Orthorhombic Tb3ZrP4 from first principles

Tb3ZrP4 was modelled from Y3ZrAs4 (Cmmm) by replacing Y by Tb, then replacing As by P.

Method
PBEsol: plane-wave DFT (our DFT code), gave the structure
HSE06: hybrid DFT (our DFT code), relaxed for itself
PET-OMat-S: machine-learned potential, relaxed for itself

Computing times, on virtual CPUs of a shared AMD EPYC server
Method | k-points | One run
PBEsol (our DFT code) | 5×5×9 | 54 s on 6 CPUs
HSE06 (our DFT code) | 4×4×7 | 28 min on 16 CPUs
PET-OMat-S | n/a | under 1 s on 1 CPU
One run is the wall time to compute the 8-atom cell from scratch, at fixed geometry with those k-points, plus any analysis of its bands, orbitals and charges, which differs between methods.

The formation energy's elemental references include orthorhombic P. PBEsol: Without U the 4f levels lie too near the Fermi level. HSE06: An open 4f shell can settle in one of several states, which need not be the lowest. HSE06 tends to make a metal's bands too wide and its moments too large, so a GGA is often nearer to measurement. The density of states is a broadened average over interpolated bands, and can be 20% or more from the value at the Fermi level itself. The spins were started parallel, and another order may lie lower.

Structure
The crystal is orthorhombic (Cmmm). Its primitive cell in extended XYZ format, in Å:
8
Lattice="3.8815 -5.4674 0 3.8815 5.4674 0 0 0 3.8575" pbc="T T T"
P 2.016 0 1.929
P 5.746 0 1.929
P 3.881 -2.671 0
P 3.881 2.671 0
Tb 0 0 0
Tb 1.941 2.734 1.929
Tb 1.941 -2.734 1.929
Zr 3.881 0 0

Properties
Formation energy (eV/atom): PBEsol gives −1.599, PET-OMat-S gives −1.576
Spin moment per atom (μB): PBEsol gives 2.21, HSE06 gives 2.25
Volume per atom (Å³): PBEsol gives 20.47, HSE06 gives 21.61, PET-OMat-S gives 21.69
Bulk modulus (GPa): PET-OMat-S gives 98
Density of states at E_F (states/eV per atom): PBEsol gives 3.07, HSE06 gives 0.20

It has no band gap in PBEsol, and the states at the Fermi level are mainly Tb f. It has none in HSE06 either. MS-PBEl in the program VASP has no result, as it failed a test of convergence.

Stability
At 0 K, PET-OMat-S finds no imaginary vibration in a supercell of 64 atoms.